Relaxed structures: Cu2CdSnSe3Te

Biaxial strain was applied to Cu2CdSnSe3Te in the (010) plane. Positive strain is tensile. Indices refer to the conventional cell of the ordered crystal (Cm). On the tetragonal axes of the simpler crystal in which Se and Te aren't told apart, (010) is of the type {110}. The atoms and the rest of the lattice relaxed, so that the only stress is the imposed one.

Cu2CdSnSe3Te (Cm), relaxed in optB88-vdW (VASP):
{"group": "Cm", "cell": {"a": 8.518, "b": 8.491, "c": 7.251, "beta": 125.48}, "sites": [["Cd", "2a", 0.0036, 0.5, 0.5208], ["Cu", "4b", 0.4971, 0.2632, 0.9985], ["Se", "2a", 0.1159, 0, 0.2311], ["Se", "4b", 0.1457, 0.2442, 0.7923], ["Sn", "2a", 0.0177, 0, 0.5148], ["Te", "2a", 0.1138, 0.5, 0.22]]}

Cu2CdSnSe3Te (Cm), relaxed in BEEF-vdW (VASP):
{"group": "Cm", "cell": {"a": 8.614, "b": 8.582, "c": 7.325, "beta": 125.5}, "sites": [["Cd", "2a", 0.0029, 0.5, 0.52], ["Cu", "4b", 0.4983, 0.2629, 0.9994], ["Se", "2a", 0.1149, 0, 0.2337], ["Se", "4b", 0.145, 0.2427, 0.7898], ["Sn", "2a", 0.0168, 0, 0.5149], ["Te", "2a", 0.1154, 0.5, 0.2213]]}

Cu2CdSnSe3Te (Cm), relaxed in HSE06 (VASP):
{"group": "Cm", "cell": {"a": 8.481, "b": 8.437, "c": 7.192, "beta": 125.55}, "sites": [["Cd", "2a", 0.0025, 0.5, 0.5208], ["Cu", "4b", 0.4989, 0.2632, 0.999], ["Se", "2a", 0.1159, 0, 0.2402], ["Se", "4b", 0.1433, 0.2403, 0.7848], ["Sn", "2a", 0.0153, 0, 0.5143], ["Te", "2a", 0.1184, 0.5, 0.2254]]}

Cu2CdSnSe3Te (Cm), relaxed in LDA (CP2K):
{"group": "Cm", "cell": {"a": 8.294, "b": 8.277, "c": 7.083, "beta": 125.33}, "sites": [["Cd", "2a", 0.0025, 0.5, 0.5213], ["Cu", "4b", 0.4967, 0.2639, 0.9974], ["Se", "2a", 0.1148, 0, 0.2297], ["Se", "4b", 0.1462, 0.2442, 0.7931], ["Sn", "2a", 0.0187, 0, 0.5155], ["Te", "2a", 0.1148, 0.5, 0.2208]]}

Cu2CdSnSe3Te (Cm), -0.5% biaxial strain in the (010) plane, relaxed in r2SCAN (our DFT code):
{"group": "Cm", "cell": {"a": 8.389, "b": 8.441, "c": 7.146, "beta": 125.43}, "sites": [["Cd", "2a", 0.0032, 0.5, 0.5226], ["Cu", "4b", 0.4984, 0.2629, 0.9997], ["Se", "2a", 0.1144, 0, 0.2312], ["Se", "4b", 0.1451, 0.2428, 0.7897], ["Sn", "2a", 0.0176, 0, 0.5152], ["Te", "2a", 0.1143, 0.5, 0.2206]]}

Cu2CdSnSe3Te (Cm), -0.5% biaxial strain in the (010) plane, relaxed in PBEsol (our DFT code):
{"group": "Cm", "cell": {"a": 8.311, "b": 8.379, "c": 7.089, "beta": 125.4}, "sites": [["Cd", "2a", 0.004, 0.5, 0.5227], ["Cu", "4b", 0.4976, 0.2634, 0.9996], ["Se", "2a", 0.1152, 0, 0.2275], ["Se", "4b", 0.1461, 0.2449, 0.7933], ["Sn", "2a", 0.0184, 0, 0.5154], ["Te", "2a", 0.1115, 0.5, 0.2171]]}

Cu2CdSnSe3Te (Cm), -0.5% biaxial strain in the (010) plane, relaxed in BEEF-vdW (VASP):
{"group": "Cm", "cell": {"a": 8.571, "b": 8.617, "c": 7.289, "beta": 125.5}, "sites": [["Cd", "2a", 0.0038, 0.5, 0.5211], ["Cu", "4b", 0.4986, 0.263, 0.0004], ["Se", "2a", 0.1148, 0, 0.2326], ["Se", "4b", 0.1446, 0.2427, 0.7893], ["Sn", "2a", 0.0171, 0, 0.5152], ["Te", "2a", 0.1147, 0.5, 0.2199]]}

Cu2CdSnSe3Te (Cm), -0.5% biaxial strain in the (010) plane, relaxed in HSE06 (VASP):
{"group": "Cm", "cell": {"a": 8.438, "b": 8.47, "c": 7.156, "beta": 125.54}, "sites": [["Cd", "2a", 0.0032, 0.5, 0.5223], ["Cu", "4b", 0.4997, 0.2634, 0.0002], ["Se", "2a", 0.1157, 0, 0.2388], ["Se", "4b", 0.1432, 0.2402, 0.7844], ["Sn", "2a", 0.0151, 0, 0.5143], ["Te", "2a", 0.1169, 0.5, 0.2236]]}

Cu2CdSnSe3Te (Cm), -1% biaxial strain in the (010) plane, relaxed in r2SCAN (our DFT code):
{"group": "Cm", "cell": {"a": 8.347, "b": 8.48, "c": 7.11, "beta": 125.43}, "sites": [["Cd", "2a", 0.0041, 0.5, 0.5238], ["Cu", "4b", 0.4987, 0.2629, 0.0008], ["Se", "2a", 0.1142, 0, 0.23], ["Se", "4b", 0.1446, 0.2427, 0.7891], ["Sn", "2a", 0.018, 0, 0.5156], ["Te", "2a", 0.1136, 0.5, 0.2191]]}

Cu2CdSnSe3Te (Cm), -1% biaxial strain in the (010) plane, relaxed in PBEsol (our DFT code):
{"group": "Cm", "cell": {"a": 8.27, "b": 8.421, "c": 7.053, "beta": 125.4}, "sites": [["Cd", "2a", 0.0049, 0.5, 0.5238], ["Cu", "4b", 0.4981, 0.2634, 0.0009], ["Se", "2a", 0.1149, 0, 0.2263], ["Se", "4b", 0.1455, 0.2449, 0.7925], ["Sn", "2a", 0.0188, 0, 0.5159], ["Te", "2a", 0.1108, 0.5, 0.2155]]}

Cu2CdSnSe3Te (Cm), -1% biaxial strain in the (010) plane, relaxed in BEEF-vdW (VASP):
{"group": "Cm", "cell": {"a": 8.528, "b": 8.655, "c": 7.252, "beta": 125.5}, "sites": [["Cd", "2a", 0.0047, 0.5, 0.5222], ["Cu", "4b", 0.4989, 0.2631, 0.0016], ["Se", "2a", 0.1146, 0, 0.2315], ["Se", "4b", 0.1441, 0.2426, 0.7888], ["Sn", "2a", 0.0174, 0, 0.5156], ["Te", "2a", 0.1139, 0.5, 0.2183]]}

Cu2CdSnSe3Te (Cm), -1% biaxial strain in the (010) plane, relaxed in HSE06 (VASP):
{"group": "Cm", "cell": {"a": 8.396, "b": 8.504, "c": 7.12, "beta": 125.54}, "sites": [["Cd", "2a", 0.004, 0.5, 0.5238], ["Cu", "4b", 0.0003, 0.2365, 0.0015], ["Se", "2a", 0.1154, 0, 0.2375], ["Se", "4b", 0.143, 0.2401, 0.784], ["Sn", "2a", 0.0149, 0, 0.5143], ["Te", "2a", 0.1156, 0.5, 0.2218]]}

Cu2CdSnSe3Te (Cm), -1.5% biaxial strain in the (010) plane, relaxed in r2SCAN (our DFT code):
{"group": "Cm", "cell": {"a": 8.304, "b": 8.519, "c": 7.074, "beta": 125.43}, "sites": [["Cd", "2a", 0.0051, 0.5, 0.5251], ["Cu", "4b", 0.4991, 0.263, 0.0021], ["Se", "2a", 0.114, 0, 0.2287], ["Se", "4b", 0.1441, 0.2426, 0.7883], ["Sn", "2a", 0.0183, 0, 0.516], ["Te", "2a", 0.1128, 0.5, 0.2176]]}

Cu2CdSnSe3Te (Cm), -1.5% biaxial strain in the (010) plane, relaxed in PBEsol (our DFT code):
{"group": "Cm", "cell": {"a": 8.228, "b": 8.463, "c": 7.018, "beta": 125.4}, "sites": [["Cd", "2a", 0.0059, 0.5, 0.525], ["Cu", "4b", 0.4984, 0.2634, 0.0023], ["Se", "2a", 0.1147, 0, 0.2251], ["Se", "4b", 0.1448, 0.2449, 0.7916], ["Sn", "2a", 0.0193, 0, 0.5165], ["Te", "2a", 0.1101, 0.5, 0.2138]]}

Cu2CdSnSe3Te (Cm), -1.5% biaxial strain in the (010) plane, relaxed in optB88-vdW (VASP):
{"group": "Cm", "cell": {"a": 8.391, "b": 8.616, "c": 7.142, "beta": 125.48}, "sites": [["Cd", "2a", 0.0064, 0.5, 0.5244], ["Cu", "4b", 0.4984, 0.2633, 0.0026], ["Se", "2a", 0.1151, 0, 0.2274], ["Se", "4b", 0.144, 0.244, 0.7901], ["Sn", "2a", 0.0188, 0, 0.5161], ["Te", "2a", 0.1116, 0.5, 0.2151]]}

Cu2CdSnSe3Te (Cm), -1.5% biaxial strain in the (010) plane, relaxed in BEEF-vdW (VASP):
{"group": "Cm", "cell": {"a": 8.485, "b": 8.695, "c": 7.216, "beta": 125.5}, "sites": [["Cd", "2a", 0.0056, 0.5, 0.5233], ["Cu", "4b", 0.4992, 0.2632, 0.0029], ["Se", "2a", 0.1143, 0, 0.2303], ["Se", "4b", 0.1437, 0.2425, 0.7881], ["Sn", "2a", 0.0177, 0, 0.5161], ["Te", "2a", 0.1131, 0.5, 0.2167]]}

Cu2CdSnSe3Te (Cm), -1.5% biaxial strain in the (010) plane, relaxed in HSE06 (VASP):
{"group": "Cm", "cell": {"a": 8.354, "b": 8.539, "c": 7.084, "beta": 125.54}, "sites": [["Cd", "2a", 0.0049, 0.5, 0.5252], ["Cu", "4b", 0.0009, 0.2364, 0.0027], ["Se", "2a", 0.1152, 0, 0.2362], ["Se", "4b", 0.1427, 0.2399, 0.7835], ["Sn", "2a", 0.0149, 0, 0.5144], ["Te", "2a", 0.1145, 0.5, 0.2201]]}

Cu2CdSnSe3Te (Cm), -1.5% biaxial strain in the (010) plane, relaxed in LDA (CP2K):
{"group": "Cm", "cell": {"a": 8.17, "b": 8.397, "c": 6.977, "beta": 125.32}, "sites": [["Cd", "2a", 0.0051, 0.5, 0.5248], ["Cu", "4b", 0.498, 0.2639, 0.0015], ["Se", "2a", 0.1141, 0, 0.2262], ["Se", "4b", 0.1444, 0.244, 0.7907], ["Sn", "2a", 0.0198, 0, 0.5167], ["Te", "2a", 0.1127, 0.5, 0.2162]]}

Cu2CdSnSe3Te (Cm), -1.5% biaxial strain in the (010) plane, other dimensions held, relaxed in r2SCAN (our DFT code):
{"group": "Cm", "cell": {"a": 8.304, "b": 8.404, "c": 7.074, "beta": 125.43}, "sites": [["Cd", "2a", 0.0044, 0.5, 0.524], ["Cu", "4b", 0.4981, 0.2632, 0.0002], ["Se", "2a", 0.115, 0, 0.2302], ["Se", "4b", 0.1448, 0.2428, 0.7898], ["Sn", "2a", 0.0178, 0, 0.5151], ["Te", "2a", 0.1135, 0.5, 0.2191]]}

Cu2CdSnSe3Te (Cm), -1.5% biaxial strain in the (010) plane, other dimensions held, relaxed in PBEsol (our DFT code):
{"group": "Cm", "cell": {"a": 8.228, "b": 8.341, "c": 7.018, "beta": 125.4}, "sites": [["Cd", "2a", 0.0055, 0.5, 0.524], ["Cu", "4b", 0.4972, 0.2637, 0.0001], ["Se", "2a", 0.116, 0, 0.2268], ["Se", "4b", 0.1454, 0.245, 0.7932], ["Sn", "2a", 0.0189, 0, 0.5154], ["Te", "2a", 0.1109, 0.5, 0.2156]]}

Cu2CdSnSe3Te (Cm), -1.5% biaxial strain in the (010) plane, other dimensions held, relaxed in BEEF-vdW (VASP):
{"group": "Cm", "cell": {"a": 8.485, "b": 8.582, "c": 7.216, "beta": 125.5}, "sites": [["Cd", "2a", 0.0051, 0.5, 0.5224], ["Cu", "4b", 0.4982, 0.2633, 0.0009], ["Se", "2a", 0.1153, 0, 0.2316], ["Se", "4b", 0.1443, 0.2428, 0.7895], ["Sn", "2a", 0.0174, 0, 0.5153], ["Te", "2a", 0.1138, 0.5, 0.2182]]}

Cu2CdSnSe3Te (Cm), -1.5% biaxial strain in the (010) plane, other dimensions held, relaxed in HSE06 (VASP):
{"group": "Cm", "cell": {"a": 8.354, "b": 8.436, "c": 7.084, "beta": 125.54}, "sites": [["Cd", "2a", 0.0046, 0.5, 0.5239], ["Cu", "4b", 0.4995, 0.2639, 0.0007], ["Se", "2a", 0.1161, 0, 0.2373], ["Se", "4b", 0.1432, 0.2405, 0.7851], ["Sn", "2a", 0.0152, 0, 0.5142], ["Te", "2a", 0.1153, 0.5, 0.2213]]}
